Relaxed structures: InGaAl3As5

One point defect at a time was put into InGaAl3As5: As vacancy (site 2 of 5); As vacancy (site 4 of 5); Cu interstitial. The perfect cell has 30 atoms. Its lattice was held, and the atoms relaxed.

InGaAl3As5 (Cm), relaxed in r2SCAN:
{"group": "Cm", "cell": {"a": 13.491, "b": 4.07, "c": 9.98, "beta": 119.45}, "sites": [["Al", "2a", 0.1029, 0.5, 0.4027], ["Al", "2a", 0.1965, 0, 0.7914], ["Al", "2a", 0.497, 0.5, 0.9969], ["As", "2a", 0.0121, 0, 0.2528], ["As", "2a", 0.0978, 0.5, 0.6462], ["As", "2a", 0.1891, 0, 0.0311], ["As", "2a", 0.3033, 0.5, 0.466], ["As", "2a", 0.3976, 0, 0.853], ["Ga", "2a", 0.4026, 0, 0.6088], ["In", "2a", 0.3011, 0.5, 0.2011]]}

InGaAl3As5 (Cm), relaxed in PBEsol:
{"group": "Cm", "cell": {"a": 13.469, "b": 4.067, "c": 9.964, "beta": 119.47}, "sites": [["Al", "2a", 0.1027, 0.5, 0.4027], ["Al", "2a", 0.1966, 0, 0.7913], ["Al", "2a", 0.497, 0.5, 0.9969], ["As", "2a", 0.0118, 0, 0.2528], ["As", "2a", 0.0976, 0.5, 0.6463], ["As", "2a", 0.1896, 0, 0.0317], ["As", "2a", 0.3034, 0.5, 0.4659], ["As", "2a", 0.3977, 0, 0.8527], ["Ga", "2a", 0.4025, 0, 0.6085], ["In", "2a", 0.3011, 0.5, 0.2013]]}

A neutral As vacancy (site 2 of 5) in InGaAl3As5 (Cm), 30-atom cell, spin-polarized, relaxed in r2SCAN:
29
Lattice="6.7453 -6.1049 -0.0003 6.7453 6.1049 -0.0003 -4.9061 0 8.691" pbc="T T T"
Al 0.035 0 0.027
As 7.418 0 1.227
As 7.404 -4.056 1.253
As 7.404 4.056 1.253
Al 9.845 0 1.791
Al 3.006 -1.9 2.083
Al 3.006 1.9 2.083
As 3.652 -4.077 3.089
As 3.652 4.077 3.089
Ga 6.098 -4.092 3.349
Ga 6.098 4.092 3.349
Ga 6.576 0 3.509
Al 2.565 0 4.512
As 0.068 0 4.588
As 6.747 -2.097 4.706
As 6.747 2.097 4.706
Al 2.446 -4.059 5.23
Al 2.446 4.059 5.23
As 2.872 -1.911 6.352
As 2.872 1.911 6.352
As 9.701 0 6.508
In 5.41 -2.087 7.032
In -1.166 0 6.961
In 5.41 2.087 7.032
As 6.191 0 8.396
As -0.618 -1.989 8.581
Al 1.837 -2.029 8.639
As -0.618 1.989 8.581
Al 1.837 2.029 8.639

A neutral As vacancy (site 2 of 5) in InGaAl3As5 (Cm), 30-atom cell, spin-polarized, relaxed in PBEsol:
29
Lattice="6.7345 -6.1005 -0.0017 6.7345 6.1005 -0.0017 -4.9 0 8.6756" pbc="T T T"
Al 0.037 0 0.028
As 7.403 -4.052 1.249
As 7.392 0 1.229
As 7.403 4.052 1.249
Al 9.82 0 1.784
Al 3.01 -1.868 2.099
Al 3.01 1.868 2.099
As 3.646 -4.066 3.076
As 3.646 4.066 3.076
Ga 6.09 -4.09 3.34
Ga 6.09 4.09 3.34
Ga 6.528 0 3.509
Al 2.583 0 4.479
As 0.083 0 4.578
As 6.727 -2.103 4.704
As 6.727 2.103 4.704
Al 2.442 -4.058 5.219
Al 2.442 4.058 5.219
As 2.859 -1.892 6.324
As 2.859 1.892 6.324
As 9.7 0 6.494
In -1.148 0 6.949
In 5.389 -2.092 7.021
In 5.389 2.092 7.021
As 6.174 0 8.369
As -0.624 -1.988 8.574
Al 1.835 -2.027 8.616
As -0.624 1.988 8.574
Al 1.835 2.027 8.616

A neutral As vacancy (site 4 of 5) in InGaAl3As5 (Cm), 30-atom cell, spin-polarized, relaxed in r2SCAN:
29
Lattice="6.7453 -6.1049 -0.0003 6.7453 6.1049 -0.0003 -4.9061 0 8.691" pbc="T T T"
Al 6.649 2.035 0.44
As 7.417 -4.07 1.299
As 7.439 -0.093 1.262
As 7.439 4.163 1.262
Al 3.139 -2.052 1.741
Al 9.885 0.018 1.741
Al 3.112 2.035 1.834
As 3.77 -0.034 3.05
As 3.77 4.104 3.05
As 3.687 -4.07 3.089
Ga 6.228 -0.016 3.443
Ga 6.228 4.086 3.443
Ga 6.176 -4.07 3.451
As 6.929 -2.077 4.712
As 0.183 0.042 4.712
As 6.684 2.035 4.724
Al 2.372 -4.07 5.197
Al 2.642 -0.019 5.251
Al 2.642 4.089 5.251
As 2.973 -2.089 6.515
As 9.718 0.054 6.515
In 4.594 2.035 6.539
In 5.573 -1.963 6.983
In -1.172 -0.071 6.983
As -0.676 -2.271 8.261
As 6.069 0.236 8.261
As -0.532 2.035 8.402
Al 1.762 -2.115 8.657
Al 8.507 0.08 8.657

A neutral As vacancy (site 4 of 5) in InGaAl3As5 (Cm), 30-atom cell, spin-polarized, relaxed in PBEsol:
29
Lattice="6.7345 -6.1005 -0.0017 6.7345 6.1005 -0.0017 -4.9 0 8.6756" pbc="T T T"
Al 6.68 2.033 0.373
As 7.409 -4.067 1.303
As 7.424 -0.099 1.256
As 7.424 4.166 1.256
Al 3.132 -2.048 1.736
Al 9.867 0.015 1.734
Al 3.12 2.033 1.83
As 3.767 -0.033 3.05
As 3.767 4.1 3.05
As 3.673 -4.067 3.085
Ga 6.158 -4.067 3.449
Ga 6.221 -0.006 3.435
Ga 6.221 4.073 3.435
As 6.916 -2.073 4.7
As 0.182 0.039 4.702
As 6.652 2.033 4.741
Al 2.36 -4.067 5.192
Al 2.633 0.004 5.254
Al 2.633 4.063 5.254
As 2.977 -2.08 6.505
As 9.711 0.046 6.503
In 4.55 2.033 6.542
In 5.571 -1.954 6.97
In -1.163 -0.079 6.972
As -0.686 -2.297 8.232
As 6.048 0.263 8.23
As -0.525 2.033 8.372
Al 1.756 -6.013 8.64
Al 1.756 -2.121 8.64

A neutral Cu interstitial in InGaAl3As5 (Cm), 30-atom cell, relaxed in r2SCAN:
31
Lattice="6.7453 -6.1049 -0.0003 6.7453 6.1049 -0.0003 -4.9061 0 8.691" pbc="T T T"
Al 6.819 -2.046 0.099
Al 0.06 0 0.098
Al 6.819 2.046 0.099
Cu 5.049 0 1.128
As 7.529 0 1.318
As 7.436 -4.076 1.353
As 7.436 4.076 1.353
Al 3.089 -2.035 1.904
Al 9.935 0 1.915
Al 3.089 2.035 1.904
As 3.739 -4.059 3.159
As 3.682 0 3.215
As 3.739 4.059 3.159
Ga 6.181 -4.067 3.471
Ga 6.214 0 3.495
Ga 6.181 4.067 3.471
As 6.827 -2.04 4.704
As 0.061 0 4.702
As 6.827 2.04 4.704
Al 2.464 -4.078 5.259
Al 2.412 0 5.345
Al 2.464 4.078 5.259
As 2.932 -2.05 6.57
As 9.679 0 6.565
As 2.932 2.05 6.57
In 5.525 -2.002 6.981
In -1.224 0 6.977
In 5.525 2.002 6.981
As -0.529 -2.04 8.499
As 6.229 0 8.488
As -0.529 2.04 8.499

A neutral Cu interstitial in InGaAl3As5 (Cm), 30-atom cell, relaxed in PBEsol:
31
Lattice="6.7345 -6.1005 -0.0017 6.7345 6.1005 -0.0017 -4.9 0 8.6756" pbc="T T T"
Al 6.802 -2.043 0.107
Al 0.063 0 0.101
Al 6.802 2.043 0.107
Cu 5.019 0 1.079
As 7.509 0 1.322
As 7.422 -4.075 1.356
As 7.422 4.075 1.356
Al 3.088 -2.028 1.898
Al 9.917 0 1.92
Al 3.088 2.028 1.898
As 3.738 -4.051 3.152
As 3.69 0 3.207
As 3.738 4.051 3.152
Ga 6.172 -4.067 3.469
Ga 6.201 0 3.48
Ga 6.172 4.067 3.469
As 6.814 -2.037 4.692
As 0.06 0 4.699
As 6.814 2.037 4.692
Al 2.462 -4.078 5.25
Al 2.413 0 5.336
Al 2.462 4.078 5.25
As 2.925 -2.051 6.561
As 9.672 0 6.554
As 2.925 2.051 6.561
In 5.511 -1.984 6.955
In -1.215 0 6.977
In 5.511 1.984 6.955
As -0.536 -2.058 8.471
As 6.214 0 8.471
As -0.536 2.058 8.471
